Relaxed structures: Ge3AsO4F3

In Ge3AsO4F3, every Ge atom was replaced by Sn or Pb. Each began in the structure of Ge3AsO4F3, and the atoms and the lattice relaxed within its symmetry.

Sn3AsO4F3 (R3), relaxed in PBEsol (VASP):
{"group": "R3", "cell": {"a": 12.011, "c": 4.701}, "sites": [["As", "3a", 0, 0, 0.427], ["F", "9b", 0.1358, 0.4027, 0.6663], ["O", "3a", 0, 0, 0.0575], ["O", "9b", 0.0775, 0.1584, 0.5223], ["Sn", "9b", 0.0928, 0.5505, 0.6052]]}

Sn3AsO4F3 (P1), held on the lattice of Ge3AsO4F3, relaxed in PBEsol (VASP):
11
Lattice="4.6597 -0.1724 0.0284 -1.7789 6.6412 0.12 -1.6888 -2.8706 6.2064" pbc="T T T"
Sn 0.291 0.202 0.027
F 1.759 5.24 1.29
Sn 1.422 3.349 2.064
O -0.542 3.993 2.63
O 1.379 -0.139 3.845
As 0.87 -1.758 3.929
O -0.862 -1.7 4.001
Sn -1.381 0.902 4.208
F 1.769 2.11 5.143
O 1.327 -2.57 5.361
F -1.285 0.197 6.207
